Crystal record: BaIn2O4 (I4/mmm)

This crystal was modelled from SrBi2O4 (C2/m) by replacing Bi by In, then replacing Sr by Ba.

How was it computed?
VASP relaxed the cell in r2SCAN+D3(BJ), with PBE PAW potentials (O, In_d, Ba_sv_GW), a 520 eV cutoff, Gaussian smearing of 0.02 eV. That geometry also served for the hybrid HSE06+D3(BJ) (VASP). A copy was also relaxed with rev-vdW-DF2 (VASP).

Computing times, on virtual CPUs of a shared Intel Xeon server
Method | k-points | One run
r2SCAN+D3(BJ) (VASP) | 8×8×8 | 3.6 min on 1 CPU
rev-vdW-DF2 (VASP) | 8×8×8 | 2.9 min on 1 CPU
SCAN (VASP) | 8×8×8 | 8.8 min on 1 CPU
TASK (VASP) | 8×8×8 | 29 min on 1 CPU
HSE06+D3(BJ) (VASP) | 4×4×4 | 4.7 min on 16 CPUs
DSH (VASP) | 4×4×4 | 4.9 min on 16 CPUs
One run is the wall time to compute the 7-atom cell from scratch, at fixed geometry with those k-points, plus any analysis of its bands, orbitals and charges, which differs between methods. One run of DSH (VASP) leaves out the run for its permittivity.

Where are the atoms?
The crystal is tetragonal (I4/mmm). Its primitive cell in POSCAR format:
BaIn2O4
1.0
-0.1243 2.3679 2.3647
-0.1243 -2.3679 2.3647
9.2949 0 -1.8825
O Ba In
4 1 2
Direct
0.2976 0.2976 0.0953
0.7024 0.7024 0.9047
0.9248 0.9248 0.3496
0.0752 0.0752 0.6504
0.5 0.5 0.5
0.8181 0.8181 0.1361
0.1819 0.1819 0.8639

What is known of its stability?
At 0 K, rev-vdW-DF2 finds no imaginary vibration at the zone centre, though the machine-learned potential MACE-MPA-0+D3(BJ) finds it unstable, with imaginary vibration at the zone centre (down to 104i cm⁻¹).

What does the calculation predict?
Method | Band gap (eV) | Formation energy (eV/atom) | Volume per atom (Å³) | Bulk modulus (GPa)
r2SCAN+D3(BJ) | 1.50 | −2.083 | 14.71 | 118
HSE06+D3(BJ) | 2.41 | n/a | n/a | n/a
rev-vdW-DF2 | 1.00 | −1.961 | 15.00 | 107

In r2SCAN+D3(BJ) the gap is nearly direct; the valence edge is mainly O p; the conduction edge is mainly O p and In s. The hybrid DSH in the program VASP disagrees on the band gap, giving 3.27 eV.